Relaxed structures: Ga8As3Sb5

One point defect at a time was put into Ga8As3Sb5: Ga vacancy (site 2 of 6); Ga-on-As antisite (site 2 of 2). The perfect cell has 32 atoms. Its lattice was held, and the atoms relaxed.

A neutral Ga vacancy (site 2 of 6) in Ga8As3Sb5 (Amm2), 32-atom cell, relaxed in r2SCAN:
{"group": "Imm2", "cell": {"a": 8.442, "b": 8.443, "c": 23.757}, "sites": [["As", "4c", 0.2376, 0.5, 0.4364], ["As", "4d", 0, 0.2451, 0.0592], ["As", "4d", 0, 0.2566, 0.559], ["Ga", "2a", 0, 0, 0.1184], ["Ga", "2a", 0, 0, 0.3724], ["Ga", "2a", 0, 0, 0.6133], ["Ga", "2a", 0, 0, 0.8922], ["Ga", "2b", 0, 0.5, 0.1143], ["Ga", "2b", 0, 0.5, 0.6195], ["Ga", "2b", 0, 0.5, 0.8768], ["Ga", "8e", 0.2413, 0.2561, 0.2512], ["Ga", "8e", 0.2494, 0.2289, 0.0003], ["Sb", "4c", 0.2472, 0, 0.4415], ["Sb", "4c", 0.2482, 0, 0.1871], ["Sb", "4c", 0.2489, 0, 0.6812], ["Sb", "4d", 0, 0.2386, 0.815], ["Sb", "4d", 0, 0.2877, 0.3219]]}

A neutral Ga vacancy (site 2 of 6) in Ga8As3Sb5 (Amm2), 32-atom cell, relaxed in PBEsol:
{"group": "Imm2", "cell": {"a": 8.42, "b": 8.427, "c": 23.692}, "sites": [["As", "4c", 0.2317, 0.5, 0.4339], ["As", "4d", 0, 0.2444, 0.0584], ["As", "4d", 0, 0.2572, 0.559], ["Ga", "2a", 0, 0, 0.1182], ["Ga", "2a", 0, 0, 0.3714], ["Ga", "2a", 0, 0, 0.613], ["Ga", "2a", 0, 0, 0.8928], ["Ga", "2b", 0, 0.5, 0.1134], ["Ga", "2b", 0, 0.5, 0.6204], ["Ga", "2b", 0, 0.5, 0.8765], ["Ga", "8e", 0.238, 0.2569, 0.2519], ["Ga", "8e", 0.25, 0.273, 0.4997], ["Sb", "4c", 0.2462, 0, 0.4414], ["Sb", "4c", 0.247, 0, 0.1879], ["Sb", "4c", 0.2495, 0, 0.6813], ["Sb", "4d", 0, 0.237, 0.8149], ["Sb", "4d", 0, 0.295, 0.3248]]}

A neutral Ga vacancy (site 2 of 6) in Ga8As3Sb5 (Amm2), 32-atom cell, relaxed in r2SCAN+D3(BJ):
{"group": "Imm2", "cell": {"a": 8.398, "b": 8.401, "c": 23.633}, "sites": [["As", "4c", 0.2431, 0, 0.1909], ["As", "4c", 0.2446, 0.5, 0.1912], ["As", "4d", 0, 0.2353, 0.3145], ["Ga", "2a", 0, 0, 0.13], ["Ga", "2a", 0, 0, 0.6362], ["Ga", "2a", 0, 0, 0.8731], ["Ga", "2b", 0, 0.5, 0.1316], ["Ga", "2b", 0, 0.5, 0.3572], ["Ga", "2b", 0, 0.5, 0.6368], ["Ga", "2b", 0, 0.5, 0.878], ["Ga", "8e", 0.2282, 0.2501, 0.2499], ["Ga", "8e", 0.2432, 0.2405, 0.4985], ["Sb", "4c", 0.2096, 0, 0.4273], ["Sb", "4c", 0.2378, 0.5, 0.4352], ["Sb", "4d", 0, 0.2507, 0.569], ["Sb", "4d", 0, 0.2523, 0.0625], ["Sb", "4d", 0, 0.2533, 0.8085]]}

A neutral Ga-on-As antisite (site 2 of 2) in Ga8As3Sb5 (Amm2), 32-atom cell, relaxed in r2SCAN:
32
Lattice="8.4416 0 0 0 -8.4434 0 4.2208 -4.2217 -11.8787" pbc="T T T"
Ga 4.237 -10.505 -11.817
Ga 8.425 -10.505 -11.817
Sb 4.215 -4.232 -10.332
Sb 8.447 -4.232 -10.332
Sb 4.21 -8.405 -10.236
Sb 8.453 -8.405 -10.236
Ga 6.331 -4.221 -8.769
Ga 6.331 -8.438 -8.675
Ga 10.552 -4.205 -8.732
Ga 10.552 -8.423 -8.626
As 6.331 -10.598 -7.374
Ga 10.552 -10.543 -7.374
As 6.331 -6.287 -7.367
As 10.552 -6.262 -7.366
Ga 4.213 -2.256 -6.058
Ga 8.449 -2.256 -6.058
Ga 4.224 -6.24 -6.01
Ga 8.439 -6.24 -6.01
Sb 4.239 -8.469 -4.579
Sb 8.424 -8.469 -4.579
As 4.243 -4.24 -4.557
As 8.42 -4.24 -4.557
Ga 6.331 -4.265 -3.169
Ga 2.11 -4.232 -3.221
Ga 2.11 -8.416 -3.049
Ga 6.331 -8.436 -2.991
Sb 2.11 -2.145 -1.595
Sb 2.11 -6.277 -1.535
Sb 6.331 -6.298 -1.482
Sb 6.331 -2.171 -1.54
Ga 0.024 -2.143 -0.007
Ga 4.197 -2.143 -0.007

A neutral Ga-on-As antisite (site 2 of 2) in Ga8As3Sb5 (Amm2), 32-atom cell, relaxed in PBEsol:
32
Lattice="8.4204 0 0 0 -8.4268 0 4.2102 -4.2134 -11.8462" pbc="T T T"
Ga 4.229 -10.483 -11.78
Ga 8.401 -10.483 -11.78
Sb 4.203 -4.227 -10.306
Sb 8.428 -4.227 -10.306
Sb 4.197 -8.386 -10.203
Sb 8.433 -8.386 -10.203
Ga 6.315 -4.212 -8.747
Ga 10.525 -4.189 -8.706
Ga 6.315 -8.421 -8.646
Ga 10.525 -8.407 -8.594
As 6.315 -10.575 -7.353
Ga 10.525 -10.528 -7.352
As 6.315 -6.274 -7.347
As 10.525 -6.249 -7.347
Ga 4.213 -6.228 -5.995
Ga 8.418 -6.228 -5.995
Ga 4.2 -2.251 -6.045
Ga 8.43 -2.251 -6.045
Sb 4.232 -8.454 -4.57
Sb 8.399 -8.454 -4.57
As 4.233 -4.23 -4.545
As 8.398 -4.23 -4.545
Ga 6.315 -4.261 -3.162
Ga 2.105 -4.225 -3.22
Ga 2.105 -8.397 -3.043
Ga 6.315 -8.416 -2.978
Sb 2.105 -2.144 -1.598
Sb 2.105 -6.261 -1.532
Sb 6.315 -6.283 -1.471
Sb 6.315 -2.172 -1.537
Ga 0.026 -2.141 -0.01
Ga 4.184 -2.141 -0.01

A neutral Ga-on-As antisite (site 2 of 2) in Ga8As3Sb5 (Amm2), 32-atom cell, relaxed in r2SCAN+D3(BJ):
32
Lattice="8.4015 0 0 0 -8.3978 0 4.2007 -4.1989 -11.8165" pbc="T T T"
Ga 4.217 -10.446 -11.754
Ga 8.385 -10.446 -11.754
Sb 4.195 -4.209 -10.279
Sb 8.408 -4.209 -10.279
Sb 4.189 -8.358 -10.178
Sb 8.413 -8.358 -10.178
Ga 6.301 -4.198 -8.724
Ga 10.502 -4.178 -8.685
Ga 6.301 -8.393 -8.625
Ga 10.502 -8.378 -8.575
As 6.301 -10.541 -7.334
Ga 10.502 -10.486 -7.335
As 6.301 -6.252 -7.328
As 10.502 -6.226 -7.327
Ga 4.203 -6.207 -5.98
Ga 8.399 -6.207 -5.98
Ga 4.191 -2.247 -6.029
Ga 8.411 -2.247 -6.029
Sb 4.219 -8.426 -4.558
Sb 8.383 -8.426 -4.558
As 4.223 -4.217 -4.533
As 8.379 -4.217 -4.533
Ga 2.1 -4.209 -3.209
Ga 6.301 -4.242 -3.155
Ga 2.1 -8.37 -3.034
Ga 6.301 -8.391 -2.976
Sb 2.1 -2.135 -1.588
Sb 6.301 -6.263 -1.474
Sb 2.1 -6.24 -1.528
Sb 6.301 -2.162 -1.532
Ga 0.024 -2.132 -0.007
Ga 4.177 -2.132 -0.007
